Relaxed structures: C4H4N8O2

Hydrostatic pressure was applied to C4H4N8O2. The atoms and the lattice relaxed at each pressure.

C4H4N8O2 (P21/c), relaxed in r2SCAN+D3(BJ):
{"group": "P2_1/c", "cell": {"a": 7.606, "b": 6.304, "c": 7.722, "beta": 107.46}, "sites": [["C", "4e", 0.216, 0.6432, 0.6573], ["C", "4e", 0.2762, 0.2038, 0.1201], ["H", "4e", 0.0055, 0.5528, 0.7691], ["H", "4e", 0.336, 0.1549, 0.5841], ["N", "4e", 0.1074, 0.5072, 0.716], ["N", "4e", 0.1437, 0.2017, 0.1929], ["N", "4e", 0.328, 0.5005, 0.5953], ["N", "4e", 0.4593, 0.5744, 0.5252], ["O", "4e", 0.22, 0.6639, 0.1559]]}

C4H4N8O2 (P21/c), relaxed in rVV10:
{"group": "P2_1/c", "cell": {"a": 7.713, "b": 6.325, "c": 7.659, "beta": 107.58}, "sites": [["C", "4e", 0.2161, 0.6473, 0.6573], ["C", "4e", 0.2766, 0.2021, 0.1232], ["H", "4e", 0.0054, 0.5598, 0.7699], ["H", "4e", 0.3358, 0.1553, 0.588], ["N", "4e", 0.1077, 0.512, 0.7175], ["N", "4e", 0.144, 0.1988, 0.1961], ["N", "4e", 0.3285, 0.5025, 0.5967], ["N", "4e", 0.4592, 0.5757, 0.5246], ["O", "4e", 0.2196, 0.6584, 0.1534]]}

C4H4N8O2 (P21/c), relaxed in r2SCAN+D4:
{"group": "P2_1/c", "cell": {"a": 7.61, "b": 6.307, "c": 7.734, "beta": 107.31}, "sites": [["C", "4e", 0.216, 0.6427, 0.6573], ["C", "4e", 0.2763, 0.2037, 0.1202], ["H", "4e", 0.0055, 0.5523, 0.7691], ["H", "4e", 0.3363, 0.1551, 0.5843], ["N", "4e", 0.1075, 0.5068, 0.716], ["N", "4e", 0.1438, 0.2019, 0.193], ["N", "4e", 0.3281, 0.5004, 0.5954], ["N", "4e", 0.4592, 0.5743, 0.5252], ["O", "4e", 0.22, 0.6644, 0.1559]]}

C4H4N8O2 (P21/c), relaxed in HSE06+D3(BJ):
{"group": "P2_1/c", "cell": {"a": 7.72, "b": 6.317, "c": 7.828, "beta": 105.0}, "sites": [["C", "4e", 0.2196, 0.6513, 0.6554], ["C", "4e", 0.2728, 0.1955, 0.1198], ["H", "4e", 0.0071, 0.5707, 0.7653], ["H", "4e", 0.3303, 0.1611, 0.585], ["N", "4e", 0.1081, 0.5204, 0.7132], ["N", "4e", 0.1406, 0.188, 0.1913], ["N", "4e", 0.3284, 0.5061, 0.5946], ["N", "4e", 0.4606, 0.5741, 0.525], ["O", "4e", 0.2275, 0.6571, 0.1543]]}

C4H4N8O2 (P21/c), at 1.5 GPa, relaxed in r2SCAN+D3(BJ):
{"group": "P2_1/c", "cell": {"a": 7.479, "b": 6.223, "c": 7.524, "beta": 109.85}, "sites": [["C", "4e", 0.2144, 0.6423, 0.6586], ["C", "4e", 0.28, 0.2079, 0.1245], ["H", "4e", 0.0055, 0.5487, 0.7742], ["H", "4e", 0.3411, 0.15, 0.5881], ["N", "4e", 0.1089, 0.5038, 0.7211], ["N", "4e", 0.1479, 0.2072, 0.1992], ["N", "4e", 0.3288, 0.0005, 0.0975], ["N", "4e", 0.4579, 0.5753, 0.524], ["O", "4e", 0.2146, 0.6622, 0.1529]]}

C4H4N8O2 (P21/c), at 1.5 GPa, relaxed in rVV10:
{"group": "P2_1/c", "cell": {"a": 7.622, "b": 6.246, "c": 7.423, "beta": 109.3}, "sites": [["C", "4e", 0.2136, 0.642, 0.6597], ["C", "4e", 0.2805, 0.2093, 0.1263], ["H", "4e", 0.0036, 0.548, 0.7747], ["H", "4e", 0.3418, 0.1481, 0.5899], ["N", "4e", 0.1078, 0.5027, 0.7223], ["N", "4e", 0.1474, 0.2095, 0.2004], ["N", "4e", 0.3294, 0.0011, 0.0996], ["N", "4e", 0.458, 0.5759, 0.5247], ["O", "4e", 0.213, 0.6612, 0.1531]]}

C4H4N8O2 (P21/c), at 1.5 GPa, relaxed in r2SCAN+D4:
{"group": "P2_1/c", "cell": {"a": 7.49, "b": 6.224, "c": 7.519, "beta": 109.64}, "sites": [["C", "4e", 0.2144, 0.6415, 0.6587], ["C", "4e", 0.2799, 0.2081, 0.1243], ["H", "4e", 0.0053, 0.5478, 0.774], ["H", "4e", 0.3411, 0.1499, 0.5877], ["N", "4e", 0.1087, 0.503, 0.7209], ["N", "4e", 0.1476, 0.2078, 0.1988], ["N", "4e", 0.3288, 0.0008, 0.0976], ["N", "4e", 0.4581, 0.5752, 0.5243], ["O", "4e", 0.2147, 0.663, 0.1535]]}

C4H4N8O2 (P21/c), at 1.5 GPa, relaxed in HSE06+D3(BJ):
{"group": "P2_1/c", "cell": {"a": 7.535, "b": 6.225, "c": 7.571, "beta": 108.28}, "sites": [["C", "4e", 0.2166, 0.6456, 0.6579], ["C", "4e", 0.2776, 0.204, 0.1237], ["H", "4e", 0.0058, 0.5575, 0.7715], ["H", "4e", 0.3373, 0.1525, 0.5876], ["N", "4e", 0.1089, 0.5098, 0.7191], ["N", "4e", 0.1454, 0.2004, 0.1973], ["N", "4e", 0.3289, 0.5019, 0.5972], ["N", "4e", 0.4591, 0.5744, 0.5247], ["O", "4e", 0.2196, 0.6598, 0.1535]]}

C4H4N8O2 (P21/c), at 3 GPa, relaxed in r2SCAN+D3(BJ):
{"group": "P2_1/c", "cell": {"a": 7.405, "b": 6.162, "c": 7.392, "beta": 111.16}, "sites": [["C", "4e", 0.2133, 0.6414, 0.6596], ["C", "4e", 0.2822, 0.2109, 0.1267], ["H", "4e", 0.005, 0.5454, 0.7774], ["H", "4e", 0.344, 0.1464, 0.5896], ["N", "4e", 0.1095, 0.501, 0.7243], ["N", "4e", 0.15, 0.2114, 0.2025], ["N", "4e", 0.3292, 0.0013, 0.099], ["N", "4e", 0.4572, 0.5759, 0.5234], ["O", "4e", 0.211, 0.6612, 0.1516]]}

C4H4N8O2 (P21/c), at 3 GPa, relaxed in rVV10:
{"group": "P2_1/c", "cell": {"a": 7.569, "b": 6.19, "c": 7.268, "beta": 110.38}, "sites": [["C", "4e", 0.2126, 0.6407, 0.6612], ["C", "4e", 0.2827, 0.2125, 0.1285], ["H", "4e", 0.0027, 0.5438, 0.7775], ["H", "4e", 0.345, 0.1446, 0.5915], ["N", "4e", 0.1079, 0.0006, 0.225], ["N", "4e", 0.149, 0.2141, 0.203], ["N", "4e", 0.3303, 0.0021, 0.1019], ["N", "4e", 0.4574, 0.5765, 0.5245], ["O", "4e", 0.2096, 0.6608, 0.1523]]}

C4H4N8O2 (P21/c), at 3 GPa, relaxed in r2SCAN+D4:
{"group": "P2_1/c", "cell": {"a": 7.419, "b": 6.163, "c": 7.38, "beta": 110.96}, "sites": [["C", "4e", 0.2133, 0.6409, 0.6597], ["C", "4e", 0.282, 0.2109, 0.1266], ["H", "4e", 0.0048, 0.5449, 0.7772], ["H", "4e", 0.344, 0.1465, 0.5894], ["N", "4e", 0.1092, 0.5006, 0.724], ["N", "4e", 0.1496, 0.2117, 0.2021], ["N", "4e", 0.3293, 0.0015, 0.0991], ["N", "4e", 0.4573, 0.5759, 0.5237], ["O", "4e", 0.2112, 0.6617, 0.152]]}

C4H4N8O2 (P21/c), at 3 GPa, relaxed in HSE06+D3(BJ):
{"group": "P2_1/c", "cell": {"a": 7.449, "b": 6.162, "c": 7.407, "beta": 109.88}, "sites": [["C", "4e", 0.215, 0.6438, 0.6592], ["C", "4e", 0.2802, 0.2081, 0.1262], ["H", "4e", 0.005, 0.5521, 0.7753], ["H", "4e", 0.3411, 0.1481, 0.5894], ["N", "4e", 0.1091, 0.5055, 0.7225], ["N", "4e", 0.1479, 0.2061, 0.2009], ["N", "4e", 0.3294, 0.5005, 0.599], ["N", "4e", 0.4583, 0.575, 0.5243], ["O", "4e", 0.215, 0.6597, 0.1523]]}

C4H4N8O2 (P21/c), at 4.5 GPa, relaxed in r2SCAN+D3(BJ):
{"group": "P2_1/c", "cell": {"a": 7.361, "b": 6.114, "c": 7.277, "beta": 111.99}, "sites": [["C", "4e", 0.2123, 0.6411, 0.6605], ["C", "4e", 0.2836, 0.2131, 0.1282], ["H", "4e", 0.0043, 0.5432, 0.7796], ["H", "4e", 0.3461, 0.1438, 0.5906], ["N", "4e", 0.1094, 0.0008, 0.2263], ["N", "4e", 0.151, 0.2145, 0.2045], ["N", "4e", 0.3297, 0.0018, 0.1003], ["N", "4e", 0.4567, 0.5765, 0.5231], ["O", "4e", 0.2084, 0.6601, 0.1506]]}

C4H4N8O2 (P21/c), at 4.5 GPa, relaxed in rVV10:
{"group": "P2_1/c", "cell": {"a": 7.516, "b": 6.144, "c": 7.168, "beta": 111.26}, "sites": [["C", "4e", 0.2118, 0.6398, 0.6622], ["C", "4e", 0.2843, 0.2149, 0.13], ["H", "4e", 0.0019, 0.541, 0.7796], ["H", "4e", 0.3471, 0.142, 0.5923], ["N", "4e", 0.1079, 0.0029, 0.2269], ["N", "4e", 0.1501, 0.2174, 0.2047], ["N", "4e", 0.331, 0.0028, 0.1035], ["N", "4e", 0.457, 0.577, 0.5242], ["O", "4e", 0.2072, 0.6603, 0.1515]]}

C4H4N8O2 (P21/c), at 4.5 GPa, relaxed in r2SCAN+D4:
{"group": "P2_1/c", "cell": {"a": 7.372, "b": 6.115, "c": 7.267, "beta": 111.83}, "sites": [["C", "4e", 0.2124, 0.6406, 0.6606], ["C", "4e", 0.2834, 0.213, 0.1281], ["H", "4e", 0.0041, 0.5428, 0.7794], ["H", "4e", 0.346, 0.1439, 0.5904], ["N", "4e", 0.1093, 0.0012, 0.2262], ["N", "4e", 0.1507, 0.2147, 0.2042], ["N", "4e", 0.3298, 0.0019, 0.1004], ["N", "4e", 0.4569, 0.5765, 0.5234], ["O", "4e", 0.2086, 0.6606, 0.151]]}

C4H4N8O2 (P21/c), at 4.5 GPa, relaxed in HSE06+D3(BJ):
{"group": "P2_1/c", "cell": {"a": 7.401, "b": 6.111, "c": 7.268, "beta": 110.83}, "sites": [["C", "4e", 0.2136, 0.6421, 0.6604], ["C", "4e", 0.2821, 0.2115, 0.1278], ["H", "4e", 0.0038, 0.5475, 0.7777], ["H", "4e", 0.3439, 0.1445, 0.5904], ["N", "4e", 0.109, 0.5018, 0.7249], ["N", "4e", 0.1494, 0.211, 0.2031], ["N", "4e", 0.3299, 0.0008, 0.1006], ["N", "4e", 0.4576, 0.5754, 0.5241], ["O", "4e", 0.2116, 0.6597, 0.1517]]}

C4H4N8O2 (P21/c), at 6 GPa, relaxed in r2SCAN+D3(BJ):
{"group": "P2_1/c", "cell": {"a": 7.334, "b": 6.073, "c": 7.171, "beta": 112.54}, "sites": [["C", "4e", 0.2117, 0.6405, 0.6614], ["C", "4e", 0.2846, 0.2151, 0.1292], ["H", "4e", 0.0032, 0.5411, 0.7812], ["H", "4e", 0.3477, 0.1415, 0.591], ["N", "4e", 0.1091, 0.0027, 0.2279], ["N", "4e", 0.1515, 0.2173, 0.2057], ["N", "4e", 0.3302, 0.0022, 0.1017], ["N", "4e", 0.4565, 0.577, 0.5232], ["O", "4e", 0.2065, 0.6595, 0.1503]]}

C4H4N8O2 (P21/c), at 6 GPa, relaxed in rVV10:
{"group": "P2_1/c", "cell": {"a": 7.49, "b": 6.105, "c": 7.061, "beta": 111.78}, "sites": [["C", "4e", 0.2113, 0.639, 0.6634], ["C", "4e", 0.2853, 0.2169, 0.1309], ["H", "4e", 0.0008, 0.5383, 0.781], ["H", "4e", 0.3488, 0.1398, 0.5925], ["N", "4e", 0.1075, 0.0051, 0.2283], ["N", "4e", 0.1504, 0.2204, 0.2055], ["N", "4e", 0.3318, 0.0033, 0.1053], ["N", "4e", 0.4569, 0.5775, 0.5244], ["O", "4e", 0.2055, 0.6599, 0.1516]]}

C4H4N8O2 (P21/c), at 6 GPa, relaxed in r2SCAN+D4:
{"group": "P2_1/c", "cell": {"a": 7.34, "b": 6.074, "c": 7.167, "beta": 112.44}, "sites": [["C", "4e", 0.2117, 0.6401, 0.6615], ["C", "4e", 0.2845, 0.2149, 0.1292], ["H", "4e", 0.0032, 0.5409, 0.7811], ["H", "4e", 0.3476, 0.1416, 0.591], ["N", "4e", 0.1091, 0.0029, 0.2277], ["N", "4e", 0.1513, 0.2174, 0.2055], ["N", "4e", 0.3303, 0.0023, 0.1017], ["N", "4e", 0.4566, 0.577, 0.5233], ["O", "4e", 0.2067, 0.6598, 0.1505]]}

C4H4N8O2 (P21/c), at 6 GPa, relaxed in HSE06+D3(BJ):
{"group": "P2_1/c", "cell": {"a": 7.36, "b": 6.068, "c": 7.165, "beta": 111.6}, "sites": [["C", "4e", 0.2127, 0.6415, 0.6614], ["C", "4e", 0.2834, 0.2136, 0.1291], ["H", "4e", 0.003, 0.5447, 0.7797], ["H", "4e", 0.3459, 0.142, 0.591], ["N", "4e", 0.1089, 0.0004, 0.2268], ["N", "4e", 0.1503, 0.2141, 0.2048], ["N", "4e", 0.3303, 0.0014, 0.1019], ["N", "4e", 0.4573, 0.5759, 0.524], ["O", "4e", 0.2092, 0.6591, 0.1513]]}
